Relaxed structures: Si3N4

Shear strain was applied to Si3N4 between [0001] and [1-100]. The strain is the decrease of the right angle between them, in hundredths of a radian. Only the atoms relaxed in the strained cells.

Si3N4 (P31c), +1.8% shear strain between [0001] and [1-100], relaxed in PBEsol (GPAW):
28
Lattice="0.0608 6.7511 3.8977 -0.0608 -6.7511 3.8977 5.6509 0.0509 0" pbc="T T T"
N 1.312 -2.114 1.261
Si 2.743 -1.106 1.324
Si 5.607 1.182 1.321
N 4.172 2.169 1.256
Si 1.075 -3.288 2.545
Si 3.967 3.331 2.549
N 2.618 -4.103 2.73
N 5.506 4.167 2.735
N 2.647 -0.282 2.863
N 5.477 0.354 2.855
Si 1.108 -0.549 3.669
Si 3.934 0.59 3.665
N 0.767 -2.238 3.898
N 3.633 2.288 3.898
N 2.828 6.774 3.897
N 5.654 6.799 3.898
Si 2.723 -5.017 4.216
Si 5.628 5.088 4.216
N 1.287 -4.588 5.112
N 4.198 4.631 5.112
N 1.329 -0.011 5.319
N 4.156 0.065 5.326
Si 1.081 -2.885 5.481
Si 3.961 2.935 5.479
N 2.621 -2.297 6.099
N 5.502 2.376 6.105
Si 2.761 -0.555 6.152
Si 5.59 0.63 6.156

Si3N4 (P31c), +3.6% shear strain between [0001] and [1-100], relaxed in PBEsol (GPAW):
28
Lattice="0.1215 6.7511 3.8977 -0.1215 -6.7511 3.8977 5.6509 0.1017 0" pbc="T T T"
N 1.294 -2.1 1.265
Si 2.724 -1.081 1.324
Si 5.627 1.233 1.32
N 4.191 2.211 1.252
Si 1.041 -3.279 2.544
Si 3.999 3.366 2.552
N 2.586 -4.085 2.728
N 5.537 4.212 2.738
N 5.479 0.402 2.849
N 2.645 -0.259 2.867
Si 1.108 -0.541 3.671
Si 3.935 0.623 3.663
N 0.746 -2.227 3.899
N 3.653 2.324 3.898
N 2.889 6.797 3.897
N 5.714 6.848 3.897
Si 2.684 -4.995 4.215
Si 5.668 5.137 4.217
N 1.244 -4.579 5.112
N 4.241 4.665 5.112
N 1.33 0.005 5.314
N 4.157 0.102 5.328
Si 1.053 -2.874 5.483
Si 3.987 2.972 5.478
N 2.593 -2.269 6.099
N 5.528 2.428 6.109
Si 2.76 -0.529 6.15
Si 5.592 0.681 6.157

Si3N4 (P31c), +5.4% shear strain between [0001] and [1-100], relaxed in PBEsol (GPAW):
28
Lattice="0.1823 6.7511 3.8977 -0.1823 -6.7511 3.8977 5.6509 0.1526 0" pbc="T T T"
N 1.277 -2.087 1.267
Si 2.704 -1.056 1.324
Si 5.645 1.283 1.317
N 4.206 2.251 1.251
Si 1.007 -3.269 2.543
Si 4.032 3.4 2.555
N 2.554 -4.067 2.725
N 5.568 4.257 2.74
N 5.481 0.45 2.843
N 2.643 -0.235 2.869
Si 1.109 -0.532 3.672
Si 3.936 0.657 3.66
N 0.728 -2.213 3.9
N 3.675 2.361 3.9
N 2.949 6.82 3.895
N 5.775 6.896 3.896
Si 2.643 -4.973 4.215
Si 5.708 5.185 4.217
N 1.2 -4.57 5.111
N 4.284 4.7 5.112
N 1.331 0.023 5.308
N 4.159 0.139 5.33
Si 1.025 -2.862 5.484
Si 4.015 3.011 5.479
N 2.564 -2.242 6.1
Si 2.759 -0.504 6.147
N 5.554 2.48 6.116
Si 5.594 0.732 6.158
